Rb2Au2HfTe4 (C2/m)

This crystal was built from Rb2Cu2HfTe4 (C2/m) by replacing Cu by Au.

Structure relaxed by r2SCAN in the program VASP. Relaxed separately: PBEsol (VASP) and the machine-learned potential PET-OMat-S.

Computing times, on virtual CPUs of a shared AMD EPYC server
Method | k-points | One run
r2SCAN (VASP) | 7×7×4 | not given
r2SCAN (GPAW) | 7×7×4 | 14 min on 8 CPUs
PBEsol (VASP) | 7×7×4 | not given
MS-B86bl (VASP) | 7×7×4 | not given
HSE06 (VASP) | 8×8×4 | not given
PET-OMat-S | n/a | under 1 s on 1 CPU
One run is the wall time to compute the 9-atom cell from scratch, at fixed geometry with those k-points, plus any analysis of its bands, orbitals and charges, which differs between methods. HSE06 (VASP) takes its exact exchange from every second k-point along each axis.

A machine-learned potential finds that this structure, once disturbed, distorts and gains at least 25 meV per atom. The density of states is a broadened average over interpolated bands, and can be 20% or more from the value at the Fermi level itself.

The crystal is monoclinic (C2/m). Its primitive cell in JSON:
{"lattice_angstrom": [[0.0, -4.3269, 0.0], [-8.1851, 2.1634, 0.0542], [2.9436, 0.0, -8.0733]], "species": ["Au", "Au", "Rb", "Rb", "Te", "Te", "Te", "Te", "Hf"], "fractional": [[0.6903, 0.3806, 0.9856], [0.3097, 0.6194, 0.0144], [0.8654, 0.7308, 0.4167], [0.1346, 0.2692, 0.5833], [0.8142, 0.6284, 0.807], [0.1858, 0.3716, 0.193], [0.5137, 0.0273, 0.777], [0.4863, 0.9727, 0.223], [0.0, 0.0, 0.0]]}

Formation energy (eV/atom): r2SCAN gives −0.785, PBEsol gives −0.642, PET-OMat-S gives −0.664
Volume per atom (Å³): r2SCAN gives 31.69, PBEsol gives 30.20, PET-OMat-S gives 32.37
Bulk modulus (GPa): PET-OMat-S gives 25
Density of states at E_F (states/eV per atom): r2SCAN gives 0.09, PBEsol gives 0.11

It has no band gap in r2SCAN, and the states at the Fermi level are mainly Hf d and Te p.

At 0 K, PET-OMat-S finds it unstable, with imaginary vibration at the zone centre (down to 31i cm⁻¹).